Relaxed structures: Cd4S3Se

In Cd4S3Se, one S atom in 12 (site 3 of 3) was replaced by N or P. All runs used one cell of 32 atoms, in which the atoms and the lattice relaxed.

Cd4S3Se (R3m), relaxed in PBE (VASP):
{"group": "R3m", "cell": {"a": 4.244, "c": 41.629}, "sites": [["Cd", "3a", 0, 0, 0.0027], ["Cd", "3a", 0, 0, 0.2474], ["Cd", "3a", 0, 0, 0.4991], ["Cd", "3a", 0, 0, 0.7508], ["S", "3a", 0, 0, 0.0644], ["S", "3a", 0, 0, 0.561], ["S", "3a", 0, 0, 0.8127], ["Se", "3a", 0, 0, 0.3119]]}

N substituting for S (site 3 of 3) in Cd4S3Se (R3m), 1 in 12, spin-polarized, relaxed in PBE (VASP):
{"group": "R3m", "cell": {"a": 8.38, "c": 41.514}, "sites": [["Cd", "3a", 0, 0, 0.0071], ["Cd", "3a", 0, 0, 0.2519], ["Cd", "3a", 0, 0, 0.5017], ["Cd", "3a", 0, 0, 0.7456], ["Cd", "9b", 0.0424, 0.5212, 0.7435], ["Cd", "9b", 0.1667, 0.3335, 0.5856], ["Cd", "9b", 0.1677, 0.3354, 0.8364], ["Cd", "9b", 0.1678, 0.3356, 0.3336], ["N", "3a", 0, 0, 0.0604], ["S", "3a", 0, 0, 0.3131], ["S", "3a", 0, 0, 0.5636], ["S", "9b", 0.0001, 0.5, 0.5643], ["S", "9b", 0.0053, 0.5027, 0.0619], ["S", "9b", 0.1693, 0.3387, 0.647], ["Se", "3a", 0, 0, 0.8112], ["Se", "9b", 0.0022, 0.5011, 0.8096]]}

P substituting for S (site 3 of 3) in Cd4S3Se (R3m), 1 in 12, spin-polarized, relaxed in PBE (VASP):
{"group": "R3m", "cell": {"a": 8.465, "c": 41.891}, "sites": [["Cd", "3a", 0, 0, 0.253], ["Cd", "3a", 0, 0, 0.496], ["Cd", "3a", 0, 0, 0.7487], ["Cd", "3a", 0, 0, 0.9994], ["Cd", "9b", 0.0002, 0.5001, 0.4971], ["Cd", "9b", 0.0006, 0.5003, 0.749], ["Cd", "9b", 0.0014, 0.5007, 0.0009], ["Cd", "9b", 0.1696, 0.3392, 0.586], ["P", "3a", 0, 0, 0.9393], ["S", "3a", 0, 0, 0.4354], ["S", "3a", 0, 0, 0.6873], ["S", "9b", 0.0003, 0.5001, 0.4359], ["S", "9b", 0.1668, 0.3336, 0.0212], ["S", "9b", 0.1672, 0.3345, 0.2724], ["Se", "3a", 0, 0, 0.1885], ["Se", "9b", 0.0023, 0.5012, 0.1882]]}
